CrFeRh2 (Pmmm)

The starting structure is that of PtMn (P4/mmm), with Pt replaced by Rh and Mn replaced by equal parts of Cr and Fe in one ordered arrangement.

How was it computed?
The DFT code relaxed the cell in PBEsol, with the DFT code's soft PAW datasets, plane waves to 420 eV, Gaussian smearing of 0.1 eV. A copy was also relaxed with the machine-learned potential MACE-MPA-0.

Computing times, on virtual CPUs of a shared Intel Xeon (Granite Rapids) server
Method | k-points | One run
PBEsol | 15×11×8 | 23 s on 12 CPUs
MACE-MPA-0 | n/a | under 1 s on 1 CPU
One run is the wall time to compute the 4-atom cell from scratch, at fixed geometry with those k-points, plus any analysis of its bands, orbitals and charges, which differs between methods.

Bulk CrFeRh2 was computed with parallel spins. At its relaxed geometry under PBEsol, the lower of two antiparallel starts ends within 15 meV per magnetic atom, so the true order is left open.

Where are the atoms?
The crystal is orthorhombic (Pmmm). Its primitive cell in extended XYZ format, in Å:
4
Lattice="2.6311 0 0 0 3.5858 0 0 0 5.2913" pbc="T T T"
Cr 0 0 0
Fe 0 0 2.646
Rh 1.316 1.793 1.315
Rh 1.316 1.793 3.976

What is known of its stability?
At 0 K, MACE-MPA-0 finds no imaginary vibration in a supercell of 64 atoms.

What does the calculation predict?
Property | Method and value
Formation energy (eV/atom) | MACE-MPA-0 gives −0.058
Volume per atom (Å³) | MACE-MPA-0 gives 13.23
Bulk modulus (GPa) | MACE-MPA-0 gives 181